Relaxed structures: ScBiSe3

Films of ScBiSe3 were cut with (010) or (100) faces. Each has the bulk's composition, and bare surfaces. Indices refer to the conventional cell of the ordered crystal (P21/m). The in-plane lattice was held at the bulk's, and all atoms relaxed.

ScBiSe3 (P21/m), relaxed in r2SCAN (VASP):
{"group": "P2_1/m", "cell": {"a": 6.759, "b": 4.0, "c": 10.715, "beta": 101.98}, "sites": [["Bi", "2e", 0.141, 0.75, 0.1536], ["Sc", "2e", 0.2647, 0.75, 0.5144], ["Se", "2e", 0.0477, 0.25, 0.364], ["Se", "2e", 0.267, 0.25, 0.0055], ["Se", "2e", 0.4716, 0.25, 0.6496]]}

The (010) surface of ScBiSe3 (P21/m), 7.9 Å film, relaxed in r2SCAN (VASP):
20
Lattice="10.6936 -0.0728 0 -1.3419 6.6262 0 0 0 18.9244" pbc="T T F"
Se 5.634 3.712 5.943
Se 3.708 0.426 6.399
Se -0.249 1.898 6.483
Bi 7.651 6.16 6.486
Sc 3.933 5.189 7.147
Sc 5.184 2.108 7.871
Bi 1.449 0.789 8.218
Se 9.313 4.905 8.164
Se 6.989 0.103 8.373
Se 3.005 3.41 8.76
Se 6.347 3.143 10.164
Se 2.363 6.451 10.551
Bi 7.903 5.765 10.706
Se 0.039 1.648 10.76
Sc 4.168 4.445 11.054
Sc 5.419 1.364 11.777
Bi 1.701 0.393 12.438
Se 9.6 4.655 12.442
Se 5.643 6.127 12.525
Se 3.718 2.842 12.982

The (010) surface of ScBiSe3 (P21/m), 7.9 Å film, relaxed in PBEsol (GPAW):
20
Lattice="10.5109 0.0009 0 -1.274 6.5143 0 0 0 18.9244" pbc="T T F"
Se 5.461 3.562 6.103
Se 3.589 0.437 6.374
Se 10.033 1.765 6.471
Bi 7.418 5.906 6.676
Sc 3.755 5.053 7.237
Sc 4.96 1.983 8.062
Bi 1.327 0.762 8.159
Se 9.247 4.762 8.258
Se 5.444 6.453 8.639
Se 2.828 3.349 8.875
Se 6.408 3.166 10.05
Se 3.793 0.062 10.285
Se -0.01 1.753 10.666
Bi 7.909 5.753 10.765
Sc 4.277 4.532 10.863
Sc 5.482 1.462 11.687
Bi 1.818 0.61 12.248
Se -0.796 4.75 12.453
Se 5.648 6.078 12.55
Se 3.775 2.953 12.821

The (100) surface of ScBiSe3 (P21/m), 13.0 Å film, relaxed in r2SCAN (VASP):
20
Lattice="3.9994 0 0 0 10.6936 0 0 0 25.5949" pbc="T T F"
Se 3 3.102 6.344
Sc 1 3.873 7.673
Se 3 9.711 7.832
Bi 1 7.896 8.701
Se 3 5.541 9.067
Se 1 2.393 9.898
Bi 3 0.13 10.445
Sc 3 3.882 11.219
Se 1 8.927 11.247
Se 1 5.031 12.563
Se 3 1.772 13.032
Se 3 8.57 14.348
Sc 1 2.922 14.376
Bi 1 6.673 15.15
Se 3 4.41 15.697
Se 1 1.262 16.528
Bi 3 9.601 16.894
Se 1 7.786 17.762
Sc 3 2.93 17.922
Se 1 3.701 19.25

The (100) surface of ScBiSe3 (P21/m), 13.0 Å film, relaxed in PBEsol (GPAW):
20
Lattice="3.9496 0 0 0 10.5109 0 0 0 25.5949" pbc="T T F"
Se 2.962 2.765 6.496
Sc 0.987 3.655 7.757
Se 2.962 9.516 7.935
Bi 0.987 7.666 8.761
Se 2.962 5.324 9.047
Se 0.987 2.235 9.982
Bi 2.962 0.014 10.568
Sc 2.962 3.742 11.239
Se 0.987 8.602 11.342
Se 0.987 4.964 12.505
Se 2.962 1.723 13.09
Se 2.962 8.596 14.253
Sc 0.987 2.945 14.356
Bi 0.987 6.673 15.027
Se 2.962 4.452 15.613
Se 0.987 1.363 16.548
Bi 2.962 9.532 16.834
Se 0.987 7.682 17.66
Sc 2.962 3.032 17.838
Se 0.987 3.922 19.099
